TaTiMo2Si4 (Pm)

This crystal was modelled from ZrTiMo2Si4 (Pm; itself made from TiSi by substitution) by replacing Zr by Ta.

r2SCAN: meta-GGA DFT (our DFT code), gave the structure
PBEsol: plane-wave DFT (our DFT code), relaxed for itself

Computing times, on virtual CPUs of a shared AMD EPYC server
Method | k-points | One run
r2SCAN (our DFT code) | 7×9×6 | 1.8 min on 1 CPU
PBEsol (our DFT code) | 7×9×6 | 53 s on 1 CPU
r2SCAN+rVV10 (VASP) | 7×9×6 | not given
TM (VASP) | 7×9×6 | not given
HSE06 (our DFT code) | 6×7×5 | 2.9 min on 2 CPUs
HISS (our DFT code) | 6×7×5 | 2.9 min on 2 CPUs
One run is the wall time to compute the 8-atom cell from scratch, at fixed geometry with those k-points, plus any analysis of its bands, orbitals and charges, which differs between methods.

The resistivity is only the part that phonons cause in a perfect, ordered crystal, by the Boltzmann equation with harmonic phonons and no thermal expansion. In tests, half of 74 compounds measured 1.1 to 2 times r2SCAN's value, or 1.2 to 2.1 times PBEsol's, in part from their defects. A quarter measured more, carbides often several times as much, and a few about a third less than was computed. Spin-orbit coupling is left out, and can matter with Ta: in tests with Ta, W, Re, Ir and Pt, leaving it out put the resistivity 4 to 36% low. The mean over directions is the inverse of the mean conductivity, and is near a polycrystal's value.

{"space_group": "Pm (No. 6)", "abc_angstrom": [4.846, 3.997, 5.988], "angles": [90, 91.56, 90], "sites": [["Si", "1b", 0.84, 0.5, 0.5366], ["Si", "1a", 0.156, 0, 0.4702], ["Si", "1a", 0.3636, 0, 0.9386], ["Si", "1b", 0.64, 0.5, 0.0543], ["Ti", "1a", 0.8622, 0, 0.8285], ["Ta", "1b", 0.1391, 0.5, 0.1729], ["Mo", "1b", 0.3545, 0.5, 0.6805], ["Mo", "1a", 0.6446, 0, 0.3184]]}

At 0 K, r2SCAN finds no imaginary vibration in a supercell of 96 atoms, though the machine-learned potential PET-MAD-S 1.6 finds it unstable, with imaginary vibration in a supercell of 64 atoms (down to 57i cm⁻¹).

Property | r2SCAN | PBEsol
Formation energy (eV/atom) | −0.445 | −0.513
Volume per atom (Å³) | 14.49 | 14.33
Resistivity from phonons at 300 K (mean over directions), in μΩ cm | 59.8 | 65.1
Bulk modulus (GPa) | n/a | 204

It has no band gap in r2SCAN, and the states at the Fermi level are mainly Mo d and Ti d. It has none in HSE06 or HISS either.